Computed properties of Hf3Ti3Al2 (P21/m)

This crystal was derived from Ti3Al (Pmmn) by making a 2 + 2 superlattice of Ti and Hf (100) planes ({0001} on the underlying hexagonal axes).

r2SCAN: meta-GGA DFT (VASP), gave the structure
PBEsol: plane-wave DFT (VASP), relaxed for itself
MACE-MPA-0: machine-learned potential, relaxed for itself

Computing times, on virtual CPUs of a shared Intel Xeon server
Method | k-points | One run
r2SCAN (VASP) | 6×6×3 | 3.4 min on 8 CPUs
PBEsol (VASP) | 6×6×3 | 3.3 min on 4 CPUs
rMS-RPBEl (VASP) | 6×6×3 | 12 min on 4 CPUs
MACE-MPA-0 | n/a | under 1 s on 1 CPU
One run is the wall time to compute the 16-atom cell from scratch, at fixed geometry with those k-points, plus any analysis of its bands, orbitals and charges, which differs between methods.

The density of states is a broadened average over interpolated bands, and can be 20% or more from the value at the Fermi level itself.

The crystal is monoclinic (P21/m). Its primitive cell in fractional coordinates:
a, b, c = 5.306, 5.821, 9.604 Å; α, β, γ = 90°, 89.97°, 90°
Al 0.8358 0 0.7585
Al 0.8301 0 0.2422
Al 0.1699 0.5 0.0078
Al 0.1642 0.5 0.4915
Hf 0.8593 0.5 0.756
Hf 0.1407 0 0.494
Hf 0.3452 0.7507 0.7569
Hf 0.6548 0.7493 0.4931
Hf 0.3452 0.2493 0.7569
Hf 0.6548 0.2507 0.4931
Ti 0.8614 0.5 0.2434
Ti 0.1386 0 0.0066
Ti 0.3358 0.7471 0.2428
Ti 0.6642 0.7529 0.0072
Ti 0.3358 0.2529 0.2428
Ti 0.6642 0.2471 0.0072

Property | r2SCAN | PBEsol | MACE-MPA-0
Formation energy (eV/atom) | −0.231 | −0.214 | −0.207
Volume per atom (Å³) | 18.54 | 18.07 | 18.58
Bulk modulus (GPa) | n/a | n/a | 122
Density of states within 0.4 eV of E_F (states/eV per atom) | 0.84 | 0.94 | n/a

It has no band gap in r2SCAN, and the states at the Fermi level are mainly Ti d and Hf d.

At 0 K, MACE-MPA-0 finds no imaginary vibration in a supercell of 64 atoms.